Crystal record: Zr4Se3Te5 (Pm)

This crystal was derived from Mo4Se3Te5 (Pm; itself made from MoTe2 by substitution) by replacing Mo by Zr.

Method
rev-vdW-DF2: plane-wave DFT (VASP), gave the structure

Computing times, on virtual CPUs of a shared server
Method | k-points | One run
rev-vdW-DF2 (VASP) | 5×9×2 | 2.4 min on 16 CPUs
One run is the wall time to compute the 12-atom cell from scratch, at fixed geometry with those k-points, plus any analysis of its bands, orbitals and charges, which differs between methods.

Properties
Property | rev-vdW-DF2
Formation energy (eV/atom) | −0.946
Volume per atom (Å³) | 28.58

It has no band gap in rev-vdW-DF2.

Structure
data_Zr4Se3Te5
_symmetry_space_group_name_H-M 'Pm'
_symmetry_Int_Tables_number 6
_cell_length_a 6.616
_cell_length_b 3.827
_cell_length_c 13.548
_cell_angle_alpha 90
_cell_angle_beta 90.17
_cell_angle_gamma 90
loop_
_atom_site_label
_atom_site_fract_x
_atom_site_fract_y
_atom_site_fract_z
Se1 0.832 0.5 0.6303
Se2 0.6677 0 0.1219
Se3 0.1673 0.5 0.1215
Zr1 0.8343 0.5 0.2377
Zr2 0.6712 0 0.7459
Zr3 0.3347 0 0.2361
Zr4 0.1604 0.5 0.7514
Te1 0.6688 0 0.3814
Te2 0.8307 0.5 0.8925
Te3 0.3289 0 0.6126
Te4 0.1684 0.5 0.3805
Te5 0.3357 0 0.8883